Relaxed structures: Ca2Sn

Shear strain was applied to Ca2Sn between [010] and [100]. The strain is the decrease of the right angle between them, in hundredths of a radian. Only the atoms relaxed in the strained cells.

Ca2Sn (Pnma), +0.75% shear strain between [010] and [100], relaxed in PBE (VASP):
{"group": "P2_1/c", "cell": {"a": 5.131, "b": 9.599, "c": 7.805, "beta": 90.43}, "sites": [["Ca", "4e", 0.2493, 0.6893, 0.4786], ["Ca", "4e", 0.2503, 0.0706, 0.3367], ["Sn", "4e", 0.25, 0.1073, 0.753]]}

Ca2Sn (Pnma), +0.75% shear strain between [010] and [100], relaxed in r2SCAN (VASP):
{"group": "P2_1/c", "cell": {"a": 5.088, "b": 9.547, "c": 7.934, "beta": 90.43}, "sites": [["Ca", "4e", 0.2498, 0.6846, 0.4777], ["Ca", "4e", 0.2501, 0.0711, 0.3419], ["Sn", "4e", 0.2501, 0.1079, 0.7493]]}

Ca2Sn (Pnma), +1.5% shear strain between [010] and [100], relaxed in PBE (VASP):
{"group": "P2_1/c", "cell": {"a": 5.131, "b": 9.599, "c": 7.805, "beta": 90.86}, "sites": [["Ca", "4e", 0.2489, 0.6894, 0.4786], ["Ca", "4e", 0.2506, 0.0706, 0.3366], ["Sn", "4e", 0.25, 0.1073, 0.753]]}

Ca2Sn (Pnma), +1.5% shear strain between [010] and [100], relaxed in r2SCAN (VASP):
{"group": "P2_1/c", "cell": {"a": 5.088, "b": 9.547, "c": 7.934, "beta": 90.86}, "sites": [["Ca", "4e", 0.2492, 0.6846, 0.4778], ["Ca", "4e", 0.2504, 0.071, 0.3419], ["Sn", "4e", 0.2501, 0.108, 0.7495]]}

Ca2Sn (Pnma), +2.25% shear strain between [010] and [100], relaxed in PBE (VASP):
{"group": "P2_1/c", "cell": {"a": 5.131, "b": 9.599, "c": 7.805, "beta": 91.29}, "sites": [["Ca", "4e", 0.2485, 0.6893, 0.4786], ["Ca", "4e", 0.2508, 0.0706, 0.3367], ["Sn", "4e", 0.2499, 0.1073, 0.753]]}

Ca2Sn (Pnma), +2.25% shear strain between [010] and [100], relaxed in r2SCAN (VASP):
{"group": "P2_1/c", "cell": {"a": 5.088, "b": 9.547, "c": 7.935, "beta": 91.29}, "sites": [["Ca", "4e", 0.2482, 0.6845, 0.4782], ["Ca", "4e", 0.2507, 0.0712, 0.3421], ["Sn", "4e", 0.2502, 0.1078, 0.7495]]}
